Relaxed structures: AlN

Shear strain was applied to AlN between [0001] and [1-100]. The strain is the decrease of the right angle between them, in hundredths of a radian. Only the atoms relaxed in the strained cells.

AlN (P63mc), +0.75% shear strain between [0001] and [1-100], relaxed in PBEsol (VASP):
{"group": "Cm", "cell": {"a": 5.393, "b": 3.114, "c": 4.984, "beta": 90.43}, "sites": [["Al", "2a", 0.1669, 0.5, 0.999], ["Al", "2a", 0.3336, 0, 0.499], ["N", "2a", 0.1664, 0.5, 0.381], ["N", "2a", 0.3331, 0, 0.881]]}

AlN (P63mc), +0.75% shear strain between [0001] and [1-100], relaxed in AM05 (SIESTA):
{"group": "Cm", "cell": {"a": 5.399, "b": 3.117, "c": 4.993, "beta": 90.43}, "sites": [["Al", "2a", 0.1669, 0.5, 0.9992], ["Al", "2a", 0.3336, 0, 0.4992], ["N", "2a", 0.1664, 0.5, 0.3808], ["N", "2a", 0.3331, 0, 0.8808]]}

AlN (P63mc), +1.5% shear strain between [0001] and [1-100], relaxed in PBEsol (VASP):
{"group": "Cm", "cell": {"a": 5.393, "b": 3.114, "c": 4.984, "beta": 90.86}, "sites": [["Al", "2a", 0.1672, 0.5, 0.999], ["Al", "2a", 0.3338, 0, 0.499], ["N", "2a", 0.1662, 0.5, 0.381], ["N", "2a", 0.3328, 0, 0.881]]}

AlN (P63mc), +1.5% shear strain between [0001] and [1-100], relaxed in AM05 (SIESTA):
{"group": "Cm", "cell": {"a": 5.399, "b": 3.117, "c": 4.993, "beta": 90.86}, "sites": [["Al", "2a", 0.1672, 0.5, 0.9992], ["Al", "2a", 0.3338, 0, 0.4992], ["N", "2a", 0.1662, 0.5, 0.3808], ["N", "2a", 0.3328, 0, 0.8808]]}

AlN (P63mc), +2.25% shear strain between [0001] and [1-100], relaxed in PBEsol (VASP):
{"group": "Cm", "cell": {"a": 5.393, "b": 3.114, "c": 4.984, "beta": 91.29}, "sites": [["Al", "2a", 0.1674, 0.5, 0.999], ["Al", "2a", 0.3341, 0, 0.499], ["N", "2a", 0.166, 0.5, 0.381], ["N", "2a", 0.3325, 0, 0.881]]}

AlN (P63mc), +2.25% shear strain between [0001] and [1-100], relaxed in AM05 (SIESTA):
{"group": "Cm", "cell": {"a": 5.399, "b": 3.117, "c": 4.993, "beta": 91.29}, "sites": [["Al", "2a", 0.1674, 0.5, 0.9992], ["Al", "2a", 0.3341, 0, 0.4992], ["N", "2a", 0.166, 0.5, 0.3808], ["N", "2a", 0.3325, 0, 0.8808]]}
